Relaxed structures: Cu2Ga2SeTe3

In Cu2Ga2SeTe3, one Ga atom in 8 was replaced by Zn, Hg or Pb. All runs used one cell of 32 atoms, in which the atoms and the lattice relaxed.

Zn substituting for Ga in Cu2Ga2SeTe3 (C2), 1 in 8, relaxed in r2SCAN:
32
Lattice="-2.6271 5.8987 5.2742 -2.6407 -5.9179 5.2889 13.1868 0.0149 0.0772" pbc="T T T"
Cu 11.239 -0.007 0.821
Te 2.696 1.4 1.285
Zn 7.153 -0.15 2.065
Se 5.261 -1.592 2.681
Se 11.859 1.389 2.705
Ga 9.948 -3.084 3.295
Ga 3.385 -0.178 3.296
Ga 9.929 2.813 3.346
Te 1.311 4.342 4.044
Te 7.871 -4.503 4.097
Te 1.264 -1.552 4.051
Te 7.883 1.38 4.082
Cu -0.713 -0.008 4.513
Cu 5.885 -2.952 4.565
Cu 5.941 2.959 4.578
Te 3.968 -4.462 5.338
Te 3.967 1.45 5.318
Te -2.603 4.407 5.272
Te 10.535 -1.506 5.356
Cu 2.018 -2.956 6.057
Cu 8.601 0.023 6.113
Cu 1.999 2.939 6.079
Te 0.031 1.372 6.534
Te 6.637 -1.561 6.59
Te 6.635 4.369 6.594
Ga -2.044 -3.11 7.31
Ga 4.556 -0.147 7.35
Ga -2.037 2.8 7.302
Se -3.936 1.353 7.938
Se 2.645 -1.591 7.966
Ga 0.744 -0.119 8.595
Cu -3.288 -0.013 9.825

Zn substituting for Ga in Cu2Ga2SeTe3 (C2), 1 in 8, relaxed in PBEsol:
32
Lattice="-2.6067 5.8504 5.2352 -2.6215 -5.8704 5.2502 13.1073 0.0162 0.0865" pbc="T T T"
Cu 11.173 -0.004 0.825
Zn 7.113 -0.146 2.057
Se 5.243 -1.598 2.662
Se 11.788 1.354 2.694
Ga 9.886 -3.057 3.278
Ga 3.369 -0.177 3.275
Ga 9.868 2.788 3.33
Te 1.253 -1.539 4.04
Te 1.297 4.305 4.035
Te 7.816 -4.465 4.093
Te 7.823 1.364 4.071
Cu 5.852 -2.925 4.535
Cu -0.707 -0.006 4.477
Cu 5.904 2.939 4.547
Te -2.584 4.39 5.232
Te 3.951 -4.41 5.314
Te 10.473 -1.471 5.325
Te 3.948 1.46 5.283
Cu 2.013 -2.926 6.021
Cu 1.994 2.916 6.041
Cu 8.553 0.027 6.082
Te 0.071 -4.481 6.51
Te 6.612 -1.549 6.531
Te 0.047 1.359 6.472
Te 6.6 4.341 6.536
Ga -2.017 2.775 7.248
Ga -2.026 -3.087 7.256
Ga 4.535 -0.147 7.301
Se 2.635 -1.603 7.914
Se -3.907 1.318 7.88
Ga 0.747 -0.12 8.538
Cu -3.262 -0.01 9.75

Zn substituting for Ga in Cu2Ga2SeTe3 (C2), 1 in 8, relaxed in HSE06:
32
Lattice="-2.6425 5.9352 5.3182 -2.6512 -5.9606 5.3424 13.1666 0.0095 0.0356" pbc="T T T"
Cu 11.224 -0.011 0.79
Te 2.676 1.401 1.309
Zn 7.132 -0.154 2.054
Se 5.232 -1.588 2.691
Se 11.836 1.421 2.687
Ga 9.923 -3.108 3.287
Ga 3.362 -0.182 3.312
Ga 9.9 2.829 3.337
Te 1.308 4.364 4.048
Te 1.256 -1.569 4.062
Te 7.877 1.383 4.076
Cu -0.734 -0.009 4.545
Cu 5.854 -2.977 4.578
Cu 5.919 2.972 4.589
Te 3.944 1.427 5.346
Te -2.612 4.405 5.319
Te 3.944 -4.521 5.362
Te 10.502 -1.554 5.366
Cu 1.997 -2.981 6.1
Cu 8.568 0.015 6.137
Cu 1.973 2.953 6.118
Te 6.596 -1.585 6.643
Te -0.004 1.369 6.602
Te 6.603 4.381 6.638
Ga -2.061 -3.131 7.372
Ga 4.527 -0.15 7.389
Ga -2.057 2.819 7.36
Se 2.617 -1.579 8.019
Se -3.952 1.385 8.013
Ga 0.716 -0.123 8.655
Te 5.22 1.394 9.405
Cu -3.312 -0.017 9.909

Hg substituting for Ga in Cu2Ga2SeTe3 (C2), 1 in 8, relaxed in r2SCAN:
32
Lattice="-2.6374 5.9164 5.2903 -2.6564 -5.9421 5.3096 13.2739 0.021 0.0887" pbc="T T T"
Cu 11.368 0.008 0.812
Te 2.723 1.412 1.316
Hg 7.217 -0.138 2.065
Se 5.16 -1.688 2.715
Se 11.935 1.417 2.709
Ga 10.041 -3.128 3.335
Ga 3.364 -0.188 3.333
Ga 10.028 2.864 3.378
Te 7.925 -4.515 4.114
Te 1.217 -1.539 4.067
Te 1.345 4.348 4.057
Te 8.002 1.458 4.22
Cu -0.772 -0.009 4.501
Cu 5.934 -2.962 4.593
Cu 5.979 2.97 4.59
Te 3.932 -4.393 5.254
Te 3.999 1.449 5.343
Te -2.557 4.439 5.294
Te 10.59 -1.522 5.387
Cu 1.993 -2.928 6.079
Cu 1.981 2.899 6.078
Cu 8.676 0.011 6.198
Te -0.003 1.35 6.524
Te 6.679 -1.564 6.626
Te 6.824 4.317 6.594
Ga -2.047 -3.122 7.338
Ga -2.041 2.806 7.331
Ga 4.593 -0.145 7.381
Se 2.672 -1.588 7.999
Se -3.922 1.336 8.004
Ga 0.744 -0.125 8.588
Cu -3.246 -0.015 9.887

Hg substituting for Ga in Cu2Ga2SeTe3 (C2), 1 in 8, relaxed in PBEsol:
32
Lattice="-2.6161 5.8673 5.2489 -2.636 -5.8951 5.2702 13.1907 0.022 0.0986" pbc="T T T"
Cu 11.299 0.011 0.814
Te 2.721 1.402 1.291
Hg 7.177 -0.132 2.055
Se 5.151 -1.691 2.695
Se 11.859 1.38 2.695
Ga 9.974 -3.101 3.318
Ga 3.352 -0.187 3.309
Ga 9.963 2.837 3.36
Te 1.331 4.308 4.048
Te 7.867 -4.48 4.111
Te 1.208 -1.525 4.055
Te 7.937 1.441 4.209
Cu -0.766 -0.007 4.463
Cu 5.904 -2.937 4.565
Cu 5.934 2.948 4.555
Te 3.913 -4.34 5.23
Te 3.979 1.457 5.307
Te -2.536 4.419 5.251
Te 10.525 -1.487 5.356
Cu 1.986 -2.896 6.043
Cu 1.977 2.872 6.04
Cu 8.625 0.012 6.168
Te 0.014 1.335 6.462
Te 6.787 4.286 6.532
Te 6.653 -1.552 6.565
Ga -2.029 -3.1 7.283
Ga 4.571 -0.146 7.331
Ga -2.021 2.78 7.276
Se 2.662 -1.6 7.944
Se -3.893 1.301 7.945
Ga 0.744 -0.128 8.532
Cu -3.218 -0.014 9.811

Hg substituting for Ga in Cu2Ga2SeTe3 (C2), 1 in 8, relaxed in HSE06:
32
Lattice="-2.6433 5.9424 5.3237 -2.6498 -5.9648 5.3456 13.284 0.0071 0.0951" pbc="T T T"
Cu 11.38 0.002 0.822
Te 2.709 1.406 1.347
Hg 7.238 -0.139 2.08
Se 5.17 -1.67 2.736
Se 11.944 1.437 2.734
Ga 10.059 -3.145 3.363
Ga 3.364 -0.19 3.357
Ga 10.035 2.868 3.409
Te 1.229 -1.556 4.078
Te 1.35 4.361 4.062
Te 8.017 1.447 4.24
Cu -0.77 -0.003 4.527
Cu 5.944 -2.975 4.622
Cu 5.973 2.972 4.616
Te 3.942 -4.447 5.292
Te -2.562 4.427 5.333
Te 10.604 -1.569 5.432
Te 3.996 1.417 5.382
Cu 2.002 -2.948 6.121
Cu 1.981 2.92 6.123
Cu 8.687 -0.001 6.248
Te -0.012 1.35 6.587
Te 6.676 -1.59 6.7
Te 6.823 4.313 6.655
Ga -2.041 -3.129 7.386
Ga 4.601 -0.147 7.432
Ga -2.039 2.821 7.38
Se 2.675 -1.57 8.052
Se -3.922 1.37 8.056
Ga 0.748 -0.12 8.642
Te 5.307 1.397 9.45
Cu -3.246 -0.011 9.952

Pb substituting for Ga in Cu2Ga2SeTe3 (C2), 1 in 8, relaxed in r2SCAN:
32
Lattice="-2.6655 5.9633 5.3339 -2.6986 -5.9744 5.3297 13.3442 0.0368 0.0366" pbc="T T T"
Cu 11.468 0.059 0.758
Te 2.731 1.431 1.328
Pb 7.233 -0.228 2.119
Se 12.007 1.47 2.673
Se 4.988 -1.803 2.772
Ga 10.119 -3.157 3.311
Ga 10.137 2.957 3.349
Ga 3.27 -0.173 3.363
Te 1.154 -1.552 4.093
Te 1.354 4.395 4.066
Te 8.083 1.616 4.268
Cu -0.832 -0.005 4.519
Cu 5.975 -2.978 4.627
Cu 5.939 3.01 4.553
Te 3.92 -4.385 5.194
Te 3.988 1.471 5.345
Te -2.543 4.501 5.338
Te 10.606 -1.515 5.353
Cu 1.972 -2.946 6.1
Cu 1.944 2.904 6.078
Cu 8.706 0.042 6.188
Te -0.057 1.366 6.536
Te 6.973 4.288 6.536
Te 6.696 -1.52 6.623
Ga -2.082 -3.118 7.366
Ga 4.588 -0.119 7.39
Ga -2.075 2.842 7.376
Se 2.651 -1.559 7.993
Se -3.944 1.35 8.058
Ga 0.706 -0.121 8.579
Te 5.3 1.448 9.402
Cu -3.268 0.009 9.952

Pb substituting for Ga in Cu2Ga2SeTe3 (C2), 1 in 8, relaxed in PBEsol:
32
Lattice="-2.6468 5.9154 5.2937 -2.6739 -5.9243 5.2902 13.2598 0.03 0.0481" pbc="T T T"
Cu 11.393 0.052 0.764
Te 2.726 1.423 1.301
Pb 7.21 -0.222 2.113
Se 11.927 1.422 2.662
Se 4.985 -1.803 2.752
Ga 10.055 -3.137 3.297
Ga 3.262 -0.172 3.336
Ga 10.068 2.92 3.335
Te 7.911 -4.486 4.067
Te 1.148 -1.538 4.079
Te 1.334 4.354 4.057
Te 8.011 1.607 4.28
Cu -0.82 -0.002 4.484
Cu 5.876 2.984 4.512
Cu 5.953 -2.953 4.599
Te 3.904 -4.33 5.166
Te 10.542 -1.483 5.323
Te 3.961 1.475 5.311
Te -2.527 4.483 5.297
Cu 1.942 2.882 6.041
Cu 1.969 -2.917 6.059
Cu 8.656 0.036 6.163
Te -0.04 1.356 6.476
Te 6.939 4.236 6.466
Te 6.67 -1.512 6.568
Ga -2.064 -3.095 7.31
Ga 4.567 -0.123 7.342
Ga -2.057 2.819 7.321
Se 2.637 -1.57 7.934
Se -3.914 1.317 8.001
Ga 0.706 -0.123 8.525
Cu -3.241 0.012 9.877

Pb substituting for Ga in Cu2Ga2SeTe3 (C2), 1 in 8, relaxed in HSE06:
32
Lattice="-2.6669 5.9991 5.3582 -2.6924 -6.0066 5.3538 13.3547 0.0284 0.048" pbc="T T T"
Cu 11.472 0.043 0.778
Te 2.714 1.434 1.362
Pb 7.295 -0.195 2.13
Se 12.004 1.504 2.699
Se 5.044 -1.748 2.773
Ga 10.132 -3.192 3.341
Ga 3.282 -0.181 3.377
Ga 10.139 2.978 3.389
Te 1.173 -1.567 4.09
Te 1.366 4.411 4.062
Te 8.088 1.638 4.31
Cu -0.826 0 4.536
Cu 5.989 -2.993 4.644
Cu 5.903 3.017 4.562
Te 3.927 -4.439 5.21
Te 10.622 -1.564 5.384
Te 3.979 1.435 5.376
Te -2.54 4.499 5.372
Cu 1.975 -2.965 6.131
Cu 1.951 2.93 6.117
Cu 8.715 0.029 6.234
Te -0.062 1.376 6.588
Te 6.975 4.265 6.579
Te 6.691 -1.545 6.688
Ga -2.083 -3.133 7.399
Ga 4.6 -0.12 7.431
Ga -2.072 2.86 7.413
Se 2.653 -1.534 8.029
Se -3.938 1.381 8.1
Ga 0.706 -0.116 8.616
Te 5.321 1.441 9.438
Cu -3.251 0.012 10.004
